Relaxed structures: Pb2HfNbO6

Biaxial strain was applied to Pb2HfNbO6 in the (001) plane. Positive strain is tensile. The atoms and the rest of the lattice relaxed, so that the only stress is the imposed one.

Pb2HfNbO6 (P4/mmm), -1.5% biaxial strain in the (001) plane, relaxed in PBEsol (VASP):
{"group": "P4/mmm", "cell": {"a": 4.01, "c": 8.238}, "sites": [["Hf", "1b", 0, 0, 0.5], ["Nb", "1a", 0, 0, 0], ["O", "2e", 0, 0.5, 0.5], ["O", "2f", 0, 0.5, 0], ["O", "2g", 0, 0, 0.2464], ["Pb", "2h", 0.5, 0.5, 0.2525]]}

Pb2HfNbO6 (P4/mmm), -0.75% biaxial strain in the (001) plane, relaxed in PBEsol (VASP):
{"group": "P4/mmm", "cell": {"a": 4.041, "c": 8.197}, "sites": [["Hf", "1b", 0, 0, 0.5], ["Nb", "1a", 0, 0, 0], ["O", "2e", 0, 0.5, 0.5], ["O", "2f", 0, 0.5, 0], ["O", "2g", 0, 0, 0.2462], ["Pb", "2h", 0.5, 0.5, 0.2524]]}

Pb2HfNbO6 (P4/mmm), +0.75% biaxial strain in the (001) plane, relaxed in PBEsol (VASP):
{"group": "P4/mmm", "cell": {"a": 4.102, "c": 8.118}, "sites": [["Hf", "1b", 0, 0, 0.5], ["Nb", "1a", 0, 0, 0], ["O", "2e", 0, 0.5, 0.5], ["O", "2f", 0, 0.5, 0], ["O", "2g", 0, 0, 0.2457], ["Pb", "2h", 0.5, 0.5, 0.2516]]}

Pb2HfNbO6 (P4/mmm), +1.5% biaxial strain in the (001) plane, relaxed in PBEsol (VASP):
{"group": "P4/mmm", "cell": {"a": 4.132, "c": 8.078}, "sites": [["Hf", "1b", 0, 0, 0.5], ["Nb", "1a", 0, 0, 0], ["O", "2e", 0, 0.5, 0.5], ["O", "2f", 0, 0.5, 0], ["O", "2g", 0, 0, 0.2453], ["Pb", "2h", 0.5, 0.5, 0.2508]]}

Pb2HfNbO6 (P4/mmm), +1.5% biaxial strain in the (001) plane, other dimensions held, relaxed in PBEsol (VASP):
{"group": "P4/mmm", "cell": {"a": 4.132, "c": 8.158}, "sites": [["Hf", "1b", 0, 0, 0.5], ["Nb", "1a", 0, 0, 0], ["O", "2e", 0, 0.5, 0.5], ["O", "2f", 0, 0.5, 0], ["O", "2g", 0, 0, 0.2454], ["Pb", "2h", 0.5, 0.5, 0.2513]]}
